Crystal record: Fe6TlSn (P4/mmm)

Fe6TlSn was modelled from Fe6AlSn (P4/mmm) by replacing Al by Tl.

VASP relaxed the cell in PBEsol, with PBE PAW potentials (Fe, Sn_d, Tl_d), a 500 eV cutoff, Gaussian smearing of 0.1 eV. That geometry also served for r2SCAN (GPAW).

Computing times, on virtual CPUs of a shared Intel Xeon server
Method | k-points | One run
PBEsol (VASP) | 10×10×7 | not given
OFR2 (VASP) | 10×10×7 | not given
r2SCAN (GPAW) | 10×10×7 | 6.8 min on 8 CPUs
PBEsol+DMFT (w2dynamics) | 10×10×8 | not given
One run is the wall time to compute the 8-atom cell from scratch, at fixed geometry with those k-points, plus any analysis of its bands, orbitals and charges, which differs between methods. DMFT's k-points and times are for primitive cells, which can have fewer atoms, and one run covers its bands and all the iterations of its loop.

The anisotropy is the energy with the spins across an axis, as a mean over such directions, less that with them along it. Here that axis is the crystal's main axis of symmetry. It is the spin-orbit part alone, with no dipolar or shape energy, for a perfectly ordered crystal at 0 K, from the magnetic force theorem on a finer k-mesh than the one listed (in the first method, 16×16×11). In tests on 17 metals, PBEsol gave the measured sign for 16, but came within a factor of two for only 10. Bulk Fe6TlSn was computed with parallel spins. At its relaxed geometry under PBEsol, the lower of two antiparallel starts ends about 75 meV per magnetic atom higher, and no other order was tried.

The crystal is tetragonal, P4/mmm (No. 123), with a = 4.155 Å, c = 6.144 Å. Its sites are Tl 1b (0, 0, 1/2); Fe 1a (0, 0, 0), 1d (1/2, 1/2, 1/2), 4i (0, 1/2, 0.244); Sn 1c (1/2, 1/2, 0).

Method | Formation energy (eV/atom) | Spin moment per atom (μB) | Volume per atom (Å³) | Magnetocrystalline anisotropy (positive for an easy axis), in meV/atom
PBEsol | 0.235 | 1.64 | 13.26 | −0.002
r2SCAN | n/a | 1.91 | n/a | n/a

It has no band gap in PBEsol, and the states at the Fermi level are mainly Fe d. WC in the program GPAW has no result, as it relaxes the crystal to another structure. r2SCAN in the program VASP has no result, as it relaxes the parent to another structure. Dynamical mean-field theory (PBEsol+DMFT in w2dynamics; U = 6.6 eV and J = 0.82 eV on Fe d) describes the paramagnet at 600 K. Such results depend on U and J. The paramagnet is a bad metal, in which d electrons of Fe scatter too strongly to form quasiparticles, so it has no mass enhancement. It has unscreened d moments of up to 2.5 μB.

In PBEsol it is unstable against its elements.